Relaxed structures: C4H6N2S2Sn

In C4H6N2S2Sn, every Sn atom was replaced by Si, Ge or Pb. Each began in the structure of C4H6N2S2Sn, and the atoms and the lattice relaxed within its symmetry.

C4H6N2S2Si (Pmmn), relaxed in HSE06+D3 (VASP):
{"group": "Pmmn", "origin": 2, "cell": {"a": 7.509, "b": 10.205, "c": 5.487}, "sites": [["C", "4e", 0.25, 0.0384, 0.9113], ["C", "4f", 0.0388, 0.25, 0.3832], ["H", "4f", 0.062, 0.25, 0.1872], ["H", "8g", 0.0397, 0.6632, 0.5727], ["N", "4e", 0.25, 0.1173, 0.7526], ["S", "4e", 0.25, 0.5665, 0.1196], ["Si", "2a", 0.25, 0.25, 0.557]]}

C4H6N2S2Si (Pmmn), relaxed in rVV10 (our DFT code):
{"group": "Pmmn", "origin": 2, "cell": {"a": 7.264, "b": 9.823, "c": 5.442}, "sites": [["C", "4e", 0.25, 0.0357, 0.9152], ["C", "4f", 0.0285, 0.25, 0.3679], ["H", "4f", 0.0504, 0.25, 0.1685], ["H", "8g", 0.0523, 0.6592, 0.5856], ["N", "4e", 0.25, 0.1108, 0.7417], ["S", "4e", 0.25, 0.566, 0.142], ["Si", "2a", 0.25, 0.25, 0.5414]]}

C4H6N2S2Si (Pmmn), relaxed in r2SCAN+D3(BJ) (our DFT code):
{"group": "Pmmn", "origin": 2, "cell": {"a": 7.278, "b": 9.901, "c": 5.428}, "sites": [["C", "4e", 0.25, 0.0379, 0.9123], ["C", "4f", 0.0318, 0.25, 0.3682], ["H", "4f", 0.0549, 0.25, 0.17], ["H", "8g", 0.049, 0.6606, 0.5872], ["N", "4e", 0.25, 0.1131, 0.7417], ["S", "4e", 0.25, 0.5634, 0.1357], ["Si", "2a", 0.25, 0.25, 0.5432]]}

C4H6N2S2Ge (Pmmn), relaxed in HSE06+D3 (VASP):
{"group": "Pmmn", "origin": 2, "cell": {"a": 7.571, "b": 9.84, "c": 5.616}, "sites": [["C", "4e", 0.25, 0.0367, 0.9089], ["C", "4f", 0.0252, 0.25, 0.3665], ["Ge", "2a", 0.25, 0.25, 0.5246], ["H", "4f", 0.0423, 0.25, 0.1742], ["H", "8g", 0.0474, 0.6593, 0.5812], ["N", "4e", 0.25, 0.1057, 0.7363], ["S", "4e", 0.25, 0.5584, 0.1345]]}

C4H6N2S2Ge (Pmmn), relaxed in rVV10 (our DFT code):
{"group": "Pmmn", "origin": 2, "cell": {"a": 7.353, "b": 9.495, "c": 5.593}, "sites": [["C", "4e", 0.25, 0.0347, 0.9106], ["C", "4f", 0.011, 0.25, 0.3557], ["Ge", "2a", 0.25, 0.25, 0.5064], ["H", "4f", 0.0238, 0.25, 0.1608], ["H", "8g", 0.0611, 0.6551, 0.5863], ["N", "4e", 0.25, 0.0973, 0.7253], ["S", "4e", 0.25, 0.5561, 0.1512]]}

C4H6N2S2Ge (Pmmn), relaxed in r2SCAN+D3(BJ) (our DFT code):
{"group": "Pmmn", "origin": 2, "cell": {"a": 7.345, "b": 9.6, "c": 5.556}, "sites": [["C", "4e", 0.25, 0.0368, 0.9094], ["C", "4f", 0.0166, 0.25, 0.3567], ["Ge", "2a", 0.25, 0.25, 0.5125], ["H", "4f", 0.0316, 0.25, 0.1621], ["H", "8g", 0.0571, 0.657, 0.5885], ["N", "4e", 0.25, 0.1016, 0.7278], ["S", "4e", 0.25, 0.5552, 0.1458]]}

C4H6N2S2Pb (Pmmn), relaxed in rVV10 (our DFT code):
{"group": "Pmmn", "origin": 2, "cell": {"a": 7.787, "b": 9.36, "c": 5.852}, "sites": [["C", "4e", 0.25, 0.0363, 0.888], ["C", "4f", 0.0337, 0.75, 0.6398], ["H", "4f", 0.0631, 0.75, 0.8225], ["H", "8g", 0.0741, 0.6522, 0.5535], ["N", "4e", 0.25, 0.083, 0.7002], ["Pb", "2a", 0.25, 0.25, 0.3901], ["S", "4e", 0.25, 0.5352, 0.1431]]}

C4H6N2S2Pb (Pmmn), relaxed in r2SCAN+D3(BJ) (our DFT code):
{"group": "Pmmn", "origin": 2, "cell": {"a": 7.74, "b": 9.425, "c": 5.793}, "sites": [["C", "4e", 0.25, 0.0397, 0.8854], ["C", "4f", 0.0291, 0.75, 0.644], ["H", "4f", 0.0579, 0.75, 0.8275], ["H", "8g", 0.072, 0.6538, 0.5588], ["N", "4e", 0.25, 0.0865, 0.6976], ["Pb", "2a", 0.25, 0.25, 0.3916], ["S", "4e", 0.25, 0.5305, 0.1406]]}

C4H6N2S2Pb (Pmmn), relaxed in r2SCAN+rVV10+SOC (our DFT code):
{"group": "Pmmn", "origin": 2, "cell": {"a": 7.699, "b": 9.406, "c": 5.773}, "sites": [["C", "4e", 0.25, 0.0393, 0.8864], ["C", "4f", 0.0294, 0.75, 0.6465], ["H", "4f", 0.0576, 0.75, 0.8311], ["H", "8g", 0.0729, 0.6534, 0.5613], ["N", "4e", 0.25, 0.0865, 0.698], ["Pb", "2a", 0.25, 0.25, 0.3907], ["S", "4e", 0.25, 0.5317, 0.1423]]}

C4H6N2S2Ge (Pmmn), held on the lattice of C4H6N2S2Sn, relaxed in HSE06+D3 (VASP):
{"group": "Pmmn", "origin": 2, "cell": {"a": 7.798, "b": 9.652, "c": 5.65}, "sites": [["C", "4e", 0.25, 0.0345, 0.9075], ["C", "4f", 0.031, 0.25, 0.3674], ["Ge", "2a", 0.25, 0.25, 0.5229], ["H", "4f", 0.0465, 0.25, 0.1761], ["H", "8g", 0.0393, 0.6576, 0.5798], ["N", "4e", 0.25, 0.1028, 0.7336], ["S", "4e", 0.25, 0.56, 0.1346]]}

C4H6N2S2Ge (Pmmn), held on the lattice of C4H6N2S2Sn, relaxed in rVV10 (our DFT code):
{"group": "Pmmn", "origin": 2, "cell": {"a": 7.698, "b": 9.386, "c": 5.676}, "sites": [["C", "4e", 0.25, 0.0331, 0.9086], ["C", "4f", 0.0208, 0.25, 0.3621], ["Ge", "2a", 0.25, 0.25, 0.5093], ["H", "4f", 0.0323, 0.25, 0.17], ["H", "8g", 0.048, 0.654, 0.5801], ["N", "4e", 0.25, 0.0949, 0.7244], ["S", "4e", 0.25, 0.5567, 0.1479]]}

C4H6N2S2Ge (Pmmn), held on the lattice of C4H6N2S2Sn, relaxed in r2SCAN+D3(BJ) (our DFT code):
{"group": "Pmmn", "origin": 2, "cell": {"a": 7.659, "b": 9.468, "c": 5.624}, "sites": [["C", "4e", 0.25, 0.0355, 0.9058], ["C", "4f", 0.0251, 0.25, 0.3597], ["Ge", "2a", 0.25, 0.25, 0.5116], ["H", "4f", 0.0383, 0.25, 0.1673], ["H", "8g", 0.0452, 0.6557, 0.5851], ["N", "4e", 0.25, 0.0992, 0.7243], ["S", "4e", 0.25, 0.5554, 0.142]]}
